Crystal record: Ir7Si (Fm-3m)

This crystal was modelled from Ni7Si (Fm-3m) by replacing Ni by Au, then replacing Au by Ir.

Method
VASP relaxed the cell in r2SCAN, with PBE PAW potentials (Si, Ir), a 500 eV cutoff, Gaussian smearing of 0.1 eV. That geometry also served for the hybrid HSE06 (VASP). A copy was also relaxed with PBEsol (VASP) and the machine-learned potential MACE-MPA-0.

Computing times, on virtual CPUs of a shared AMD EPYC server
Method | k-points | One run
r2SCAN (VASP) | 8×8×8 | not given
r2SCAN (GPAW) | 8×8×8 | 2 min on 8 CPUs
PBEsol (VASP) | 8×8×8 | not given
HSE06 (VASP) | 6×6×6 | not given
MACE-MPA-0 | n/a | under 1 s on 1 CPU
One run is the wall time to compute the 8-atom cell from scratch, at fixed geometry with those k-points, plus any analysis of its bands, orbitals and charges, which differs between methods. HSE06 (VASP) takes its exact exchange from every second k-point along each axis.

HSE06 tends to make a metal's bands too wide and its moments too large, so a GGA is often nearer to measurement. The density of states is a broadened average over interpolated bands, and can be 20% or more from the value at the Fermi level itself.

Structure
{"space_group": "Fm-3m (No. 225)", "abc_angstrom": [7.664, 7.664, 7.664], "angles": [90, 90, 90], "sites": [["Si", "4b", 0, 0, 0.5], ["Ir", "4a", 0, 0, 0], ["Ir", "24d", 0, 0.25, 0.25]]}

Stability
At 0 K, MACE-MPA-0 finds no imaginary vibration in a supercell of 64 atoms.

Properties
Property | r2SCAN | HSE06 | PBEsol | MACE-MPA-0
Formation energy (eV/atom) | −0.094 | n/a | −0.109 | −0.121
Volume per atom (Å³) | 14.07 | n/a | 13.88 | 14.19
Bulk modulus (GPa) | n/a | n/a | n/a | 391
Density of states at E_F (states/eV per atom) | 0.71 | 0.45 | 0.79 | n/a

It has no band gap in r2SCAN, and the states at the Fermi level are mainly Ir d. It has none in HSE06 either. VdW-DF2 in the program VASP disagrees on the volume per atom, giving 15.59 Å³.